Relaxed structures: Ta5WMo4

In Ta5WMo4, every Mo atom was replaced by V, Cr or Co. Each began in the structure of Ta5WMo4, and the atoms and the lattice relaxed within its symmetry.

Ta5WMo4 (P4/mmm), relaxed in PBEsol (our DFT code):
{"group": "P4/mmm", "cell": {"a": 3.196, "c": 16.023}, "sites": [["Mo", "2h", 0.5, 0.5, 0.0999], ["Mo", "2h", 0.5, 0.5, 0.2996], ["Ta", "1a", 0, 0, 0], ["Ta", "2g", 0, 0, 0.1995], ["Ta", "2g", 0, 0, 0.3991], ["W", "1d", 0.5, 0.5, 0.5]]}

Ta5WMo4 (P4/mmm), relaxed in GAM (VASP):
{"group": "P4/mmm", "cell": {"a": 3.232, "c": 16.147}, "sites": [["Mo", "2h", 0.5, 0.5, 0.1], ["Mo", "2h", 0.5, 0.5, 0.3002], ["Ta", "1a", 0, 0, 0], ["Ta", "2g", 0, 0, 0.1999], ["Ta", "2g", 0, 0, 0.3993], ["W", "1d", 0.5, 0.5, 0.5]]}

Ta5WMo4 (P4/mmm), relaxed in r2SCAN+rVV10 (our DFT code):
{"group": "P4/mmm", "cell": {"a": 3.206, "c": 16.089}, "sites": [["Mo", "2h", 0.5, 0.5, 0.0999], ["Mo", "2h", 0.5, 0.5, 0.2998], ["Ta", "1a", 0, 0, 0], ["Ta", "2g", 0, 0, 0.1996], ["Ta", "2g", 0, 0, 0.3992], ["W", "1d", 0.5, 0.5, 0.5]]}

Ta5WMo4 (P4/mmm), relaxed in HSE06 (our DFT code):
{"group": "P4/mmm", "cell": {"a": 3.206, "c": 16.115}, "sites": [["Mo", "2h", 0.5, 0.5, 0.0999], ["Mo", "2h", 0.5, 0.5, 0.2998], ["Ta", "1a", 0, 0, 0], ["Ta", "2g", 0, 0, 0.1995], ["Ta", "2g", 0, 0, 0.3987], ["W", "1d", 0.5, 0.5, 0.5]]}

Ta5WMo4 (P4/mmm), relaxed in HISS (our DFT code):
{"group": "P4/mmm", "cell": {"a": 3.201, "c": 16.111}, "sites": [["Mo", "2h", 0.5, 0.5, 0.1], ["Mo", "2h", 0.5, 0.5, 0.3], ["Ta", "1a", 0, 0, 0], ["Ta", "2g", 0, 0, 0.1996], ["Ta", "2g", 0, 0, 0.3986], ["W", "1d", 0.5, 0.5, 0.5]]}

Ta5WV4 (P4/mmm), relaxed in PBEsol (our DFT code):
{"group": "P4/mmm", "cell": {"a": 3.153, "c": 15.703}, "sites": [["Ta", "1a", 0, 0, 0], ["Ta", "2g", 0, 0, 0.1976], ["Ta", "2g", 0, 0, 0.3966], ["V", "2h", 0.5, 0.5, 0.0992], ["V", "2h", 0.5, 0.5, 0.2961], ["W", "1d", 0.5, 0.5, 0.5]]}

Ta5WV4 (P4/mmm), relaxed in GAM (VASP):
{"group": "P4/mmm", "cell": {"a": 3.195, "c": 15.886}, "sites": [["Ta", "1a", 0, 0, 0], ["Ta", "2g", 0, 0, 0.1982], ["Ta", "2g", 0, 0, 0.3973], ["V", "2h", 0.5, 0.5, 0.0995], ["V", "2h", 0.5, 0.5, 0.2972], ["W", "1d", 0.5, 0.5, 0.5]]}

Ta5WV4 (P4/mmm), relaxed in r2SCAN+rVV10 (our DFT code):
{"group": "P4/mmm", "cell": {"a": 3.167, "c": 15.774}, "sites": [["Ta", "1a", 0, 0, 0], ["Ta", "2g", 0, 0, 0.1977], ["Ta", "2g", 0, 0, 0.397], ["V", "2h", 0.5, 0.5, 0.0994], ["V", "2h", 0.5, 0.5, 0.2962], ["W", "1d", 0.5, 0.5, 0.5]]}

Ta5WV4 (P4/mmm), relaxed in HISS (our DFT code):
{"group": "P4/mmm", "cell": {"a": 3.178, "c": 15.706}, "sites": [["Ta", "1a", 0, 0, 0], ["Ta", "2g", 0, 0, 0.1962], ["Ta", "2g", 0, 0, 0.3964], ["V", "2h", 0.5, 0.5, 0.0984], ["V", "2h", 0.5, 0.5, 0.2951], ["W", "1d", 0.5, 0.5, 0.5]]}

Ta5WCr4 (P4/mmm), relaxed in PBEsol (our DFT code):
{"group": "P4/mmm", "cell": {"a": 3.094, "c": 15.504}, "sites": [["Cr", "2h", 0.5, 0.5, 0.0981], ["Cr", "2h", 0.5, 0.5, 0.2951], ["Ta", "1a", 0, 0, 0], ["Ta", "2g", 0, 0, 0.1962], ["Ta", "2g", 0, 0, 0.3926], ["W", "1d", 0.5, 0.5, 0.5]]}

Ta5WCr4 (P4/mmm), relaxed in GAM (VASP):
{"group": "P4/mmm", "cell": {"a": 3.131, "c": 15.612}, "sites": [["Cr", "2h", 0.5, 0.5, 0.0983], ["Cr", "2h", 0.5, 0.5, 0.2953], ["Ta", "1a", 0, 0, 0], ["Ta", "2g", 0, 0, 0.1964], ["Ta", "2g", 0, 0, 0.3929], ["W", "1d", 0.5, 0.5, 0.5]]}

Ta5WCr4 (P4/mmm), relaxed in r2SCAN+rVV10 (our DFT code):
{"group": "P4/mmm", "cell": {"a": 3.106, "c": 15.547}, "sites": [["Cr", "2h", 0.5, 0.5, 0.0982], ["Cr", "2h", 0.5, 0.5, 0.2953], ["Ta", "1a", 0, 0, 0], ["Ta", "2g", 0, 0, 0.1962], ["Ta", "2g", 0, 0, 0.3924], ["W", "1d", 0.5, 0.5, 0.5]]}

Ta5WCr4 (P4/mmm), relaxed in HISS (our DFT code):
{"group": "P4/mmm", "cell": {"a": 3.078, "c": 15.853}, "sites": [["Cr", "2h", 0.5, 0.5, 0.0983], ["Cr", "2h", 0.5, 0.5, 0.2958], ["Ta", "1a", 0, 0, 0], ["Ta", "2g", 0, 0, 0.1964], ["Ta", "2g", 0, 0, 0.39], ["W", "1d", 0.5, 0.5, 0.5]]}

Ta5WCo4 (P4/mmm), relaxed in GAM (VASP):
{"group": "P4/mmm", "cell": {"a": 3.161, "c": 14.819}, "sites": [["Co", "2h", 0.5, 0.5, 0.0971], ["Co", "2h", 0.5, 0.5, 0.2897], ["Ta", "1a", 0, 0, 0], ["Ta", "2g", 0, 0, 0.1925], ["Ta", "2g", 0, 0, 0.3916], ["W", "1d", 0.5, 0.5, 0.5]]}

Ta5WCo4 (P4/mmm), relaxed in HISS (our DFT code) (doubtful: a missing or small moment may come from starting with too little spin, or none):
{"group": "P4/mmm", "cell": {"a": 3.149, "c": 14.713}, "sites": [["Co", "2h", 0.5, 0.5, 0.0983], ["Co", "2h", 0.5, 0.5, 0.289], ["Ta", "1a", 0, 0, 0], ["Ta", "2g", 0, 0, 0.1942], ["Ta", "2g", 0, 0, 0.3929], ["W", "1d", 0.5, 0.5, 0.5]]}

Ta5WCo4 (P4/mmm), held on the lattice of Ta5WMo4, spin-polarized, relaxed in r2SCAN (our DFT code):
{"group": "P4/mmm", "cell": {"a": 3.215, "c": 16.132}, "sites": [["Co", "2h", 0.5, 0.5, 0.0979], ["Co", "2h", 0.5, 0.5, 0.2954], ["Ta", "1a", 0, 0, 0], ["Ta", "2g", 0, 0, 0.1972], ["Ta", "2g", 0, 0, 0.3963], ["W", "1d", 0.5, 0.5, 0.5]]}

Ta5WCo4 (P4/mmm), held on the lattice of Ta5WMo4, spin-polarized, relaxed in PBEsol (our DFT code):
{"group": "P4/mmm", "cell": {"a": 3.196, "c": 16.023}, "sites": [["Co", "2h", 0.5, 0.5, 0.0981], ["Co", "2h", 0.5, 0.5, 0.2942], ["Ta", "1a", 0, 0, 0], ["Ta", "2g", 0, 0, 0.1971], ["Ta", "2g", 0, 0, 0.3963], ["W", "1d", 0.5, 0.5, 0.5]]}

Ta5WCo4 (P4/mmm), held on the lattice of Ta5WMo4, spin-polarized, relaxed in GAM (VASP):
{"group": "P4/mmm", "cell": {"a": 3.232, "c": 16.147}, "sites": [["Co", "2h", 0.5, 0.5, 0.0984], ["Co", "2h", 0.5, 0.5, 0.2963], ["Ta", "1a", 0, 0, 0], ["Ta", "2g", 0, 0, 0.1974], ["Ta", "2g", 0, 0, 0.3963], ["W", "1d", 0.5, 0.5, 0.5]]}

Ta5WCo4 (P4/mmm), held on the lattice of Ta5WMo4, spin-polarized, relaxed in r2SCAN+rVV10 (our DFT code):
{"group": "P4/mmm", "cell": {"a": 3.206, "c": 16.09}, "sites": [["Co", "2h", 0.5, 0.5, 0.0979], ["Co", "2h", 0.5, 0.5, 0.2954], ["Ta", "1a", 0, 0, 0], ["Ta", "2g", 0, 0, 0.1972], ["Ta", "2g", 0, 0, 0.3962], ["W", "1d", 0.5, 0.5, 0.5]]}

Ta5WCo4 (P4/mmm), held on the lattice of Ta5WMo4, spin-polarized, relaxed in HISS (our DFT code):
{"group": "P4/mmm", "cell": {"a": 3.202, "c": 16.099}, "sites": [["Co", "2h", 0.5, 0.5, 0.098], ["Co", "2h", 0.5, 0.5, 0.296], ["Ta", "1a", 0, 0, 0], ["Ta", "2g", 0, 0, 0.1976], ["Ta", "2g", 0, 0, 0.397], ["W", "1d", 0.5, 0.5, 0.5]]}
